Tetragonal La2TbAg from first principles

La2TbAg was derived from La2YAg (I4/mmm) by replacing Y by Dy, then replacing Dy by Tb.

How was it computed?
We optimised the atoms and lattice with plane-wave PBEsol, keeping the symmetry. For comparison we relaxed it with the machine-learned potential MACE-MPA-0 and r2SCAN.

Computing times, on virtual CPUs of a shared Intel Xeon server
Method | k-points | One run
PBEsol | 7×7×7 | 58 s on 16 CPUs
r2SCAN | 7×7×7 | 2.8 min on 16 CPUs
MACE-MPA-0 | n/a | under 1 s on 1 CPU
One run is the wall time to compute the 8-atom cell from scratch, at fixed geometry with those k-points, plus any analysis of its bands, orbitals and charges, which differs between methods.

PBEsol: Without U the 4f levels lie too near the Fermi level. r2SCAN: Without U the 4f levels lie too near the Fermi level. The density of states is a broadened average over interpolated bands, and can be 20% or more from the value at the Fermi level itself. The spins were started parallel, and another order may lie lower.

Where are the atoms?
The crystal is tetragonal, I4/mmm (No. 139), with a = 5.194 Å, c = 17.082 Å. Its sites are Tb 4e (0, 0, 0.3503); Ag 4d (0, 1/2, 1/4); La 4c (0, 1/2, 0), 4e (0, 0, 0.1398).

What is known of its stability?
At 0 K, MACE-MPA-0 finds no imaginary vibration in a supercell of 32 atoms.

What does the calculation predict?
Property | Method and value
Formation energy (eV/atom) | PBEsol gives −0.108, MACE-MPA-0 gives −0.138, r2SCAN gives −0.097
Spin moment per atom (μB) | PBEsol gives 1.52, r2SCAN gives 1.68
Volume per atom (Å³) | PBEsol gives 28.80, MACE-MPA-0 gives 30.85, r2SCAN gives 30.87
Bulk modulus (GPa) | MACE-MPA-0 gives 37
Density of states at E_F (states/eV per atom) | PBEsol gives 3.02, r2SCAN gives 2.19

It has no band gap in PBEsol, and the states at the Fermi level are mainly Tb f and La d.